Relaxed structures: Cd4SSeTe2

One point defect at a time was put into Cd4SSeTe2: Se vacancy; Te-on-Se antisite; H interstitial. The perfect cell has 32 atoms. Its lattice was held, and the atoms relaxed.

Cd4SSeTe2 (P-4m2), relaxed in r2SCAN:
{"group": "P-4m2", "cell": {"a": 4.454, "c": 12.491}, "sites": [["Cd", "2g", 0, 0.5, 0.1068], ["Cd", "2g", 0, 0.5, 0.6192], ["S", "1b", 0.5, 0.5, 0], ["Se", "1c", 0.5, 0.5, 0.5], ["Te", "2e", 0, 0, 0.2438]]}

A neutral Se vacancy in Cd4SSeTe2 (P-4m2), 32-atom cell, relaxed in r2SCAN:
{"group": "C2", "cell": {"a": 12.597, "b": 12.597, "c": 13.989, "beta": 116.76}, "sites": [["Cd", "4c", 0.0585, 0.6238, 0.3851], ["Cd", "4c", 0.0647, 0.3804, 0.8706], ["Cd", "4c", 0.0821, 0.1334, 0.3972], ["Cd", "4c", 0.0917, 0.8418, 0.8508], ["Cd", "4c", 0.1174, 0.1075, 0.0779], ["Cd", "4c", 0.1757, 0.3832, 0.6116], ["Cd", "4c", 0.1795, 0.6248, 0.1129], ["Cd", "4c", 0.1815, 0.8772, 0.6046], ["S", "2b", 0, 0.2561, 0.5], ["S", "2b", 0, 0.7525, 0.5], ["S", "4c", 0.2418, 0.5038, 0.4972], ["Se", "2a", 0, 0.4964, 0], ["Se", "4c", 0.237, 0.2438, 0.996], ["Te", "4c", 0.1204, 0.0086, 0.7372], ["Te", "4c", 0.1302, 0.7499, 0.2564], ["Te", "4c", 0.1303, 0.251, 0.252], ["Te", "4c", 0.1498, 0.5146, 0.7619]]}

A neutral Se vacancy in Cd4SSeTe2 (P-4m2), 32-atom cell, relaxed in PBEsol:
{"group": "C2", "cell": {"a": 12.469, "b": 12.469, "c": 13.866, "beta": 116.72}, "sites": [["Cd", "4c", 0.0582, 0.6243, 0.3848], ["Cd", "4c", 0.0648, 0.3801, 0.87], ["Cd", "4c", 0.0825, 0.1332, 0.3975], ["Cd", "4c", 0.0911, 0.8425, 0.8508], ["Cd", "4c", 0.1178, 0.1074, 0.078], ["Cd", "4c", 0.1755, 0.3835, 0.6115], ["Cd", "4c", 0.179, 0.6246, 0.1124], ["Cd", "4c", 0.1816, 0.8771, 0.6053], ["S", "2b", 0, 0.2561, 0.5], ["S", "2b", 0, 0.7528, 0.5], ["S", "4c", 0.2414, 0.5037, 0.4967], ["Se", "2a", 0, 0.4953, 0], ["Se", "4c", 0.2366, 0.2432, 0.9964], ["Te", "4c", 0.1206, 0.0095, 0.7372], ["Te", "4c", 0.1305, 0.25, 0.2513], ["Te", "4c", 0.1309, 0.7498, 0.2565], ["Te", "4c", 0.1508, 0.5153, 0.7625]]}

A neutral Te-on-Se antisite in Cd4SSeTe2 (P-4m2), 32-atom cell, relaxed in r2SCAN:
{"group": "I-4m2", "cell": {"a": 8.907, "c": 24.982}, "sites": [["Cd", "8i", 0, 0.2391, 0.1867], ["Cd", "8i", 0, 0.2482, 0.4459], ["Cd", "8i", 0, 0.2506, 0.6906], ["Cd", "8i", 0, 0.2528, 0.9487], ["S", "2a", 0, 0, 0], ["S", "2b", 0, 0, 0.5], ["S", "4f", 0, 0.5, 0.0024], ["Se", "2d", 0, 0.5, 0.75], ["Se", "4e", 0, 0, 0.2503], ["Te", "2c", 0, 0.5, 0.25], ["Te", "16j", 0.2468, 0.2528, 0.6207]]}

A neutral Te-on-Se antisite in Cd4SSeTe2 (P-4m2), 32-atom cell, relaxed in PBEsol:
{"group": "I-4m2", "cell": {"a": 8.817, "c": 24.771}, "sites": [["Cd", "8i", 0, 0.2392, 0.1867], ["Cd", "8i", 0, 0.2481, 0.4459], ["Cd", "8i", 0, 0.2506, 0.6905], ["Cd", "8i", 0, 0.2528, 0.9486], ["S", "2a", 0, 0, 0], ["S", "2b", 0, 0, 0.5], ["S", "4f", 0, 0.5, 0.0024], ["Se", "2d", 0, 0.5, 0.75], ["Se", "4e", 0, 0, 0.2503], ["Te", "2c", 0, 0.5, 0.25], ["Te", "16j", 0.2468, 0.2529, 0.6207]]}

A neutral H interstitial in Cd4SSeTe2 (P-4m2), 32-atom cell, relaxed in r2SCAN:
33
Lattice="0 8.9074 0 -8.9074 0 0 4.4537 4.4537 12.4909" pbc="T T T"
S -2.205 2.227 0.028
H -2.82 6.678 0.783
Cd -4.483 2.227 1.24
Cd 0.028 2.227 1.325
Cd 0.129 6.681 1.373
Cd -5.19 6.681 1.77
Te -4.384 4.395 3.046
Te 0.057 4.448 3.034
Te 0.058 8.914 3.034
Te -4.384 8.966 3.047
Cd -6.629 4.423 4.772
Cd -2.141 4.483 4.784
Cd -6.629 8.939 4.774
Cd -2.14 8.879 4.783
Se -6.664 2.228 6.249
Se -2.196 2.227 6.201
Se -6.648 6.681 6.192
Se -2.182 6.681 6.249
Cd -4.438 6.68 7.668
Cd 0.06 6.68 7.699
Cd -4.416 11.134 7.671
Cd 0.008 11.134 7.696
Te -4.423 4.456 9.377
Te 0.012 4.452 9.41
Te -4.421 8.904 9.376
Te 0.014 8.909 9.41
Cd 2.255 4.615 11.043
Cd 2.257 8.744 11.041
Cd -2.218 4.518 11.098
Cd -2.217 8.845 11.098
S -2.283 11.135 12.343
S 2.531 11.133 12.266
S -2.236 6.681 12.465

A neutral H interstitial in Cd4SSeTe2 (P-4m2), 32-atom cell, relaxed in PBEsol:
33
Lattice="0 8.8169 0 -8.8169 0 0 4.4085 4.4085 12.3853" pbc="T T T"
S -2.183 2.204 0.027
H -2.827 6.611 0.787
Cd -4.438 2.205 1.229
Cd 0.023 2.204 1.318
Cd 0.124 6.612 1.357
Cd -5.136 6.614 1.75
Te -4.332 4.348 3.02
Te 0.059 4.403 3.009
Te 0.059 8.822 3.009
Te -4.333 8.879 3.02
Cd -6.556 4.38 4.725
Cd -2.115 4.443 4.742
Cd -6.557 8.845 4.725
Cd -2.115 8.783 4.741
Se -2.175 2.204 6.144
Se -6.581 6.613 6.139
Se -6.596 2.204 6.192
Se -2.16 6.613 6.205
Cd -4.397 6.612 7.611
Cd 0.063 6.613 7.641
Cd -4.372 11.021 7.606
Cd 0.008 11.021 7.629
Te -4.376 4.408 9.298
Te 0.015 4.404 9.33
Te -4.376 8.817 9.298
Te 0.015 8.821 9.33
Cd -2.193 4.473 11.002
Cd 2.235 4.559 10.955
Cd 2.236 8.666 10.955
Cd -2.192 8.752 11.002
S -2.262 11.021 12.231
S 2.503 11.021 12.163
S -2.217 6.613 12.361
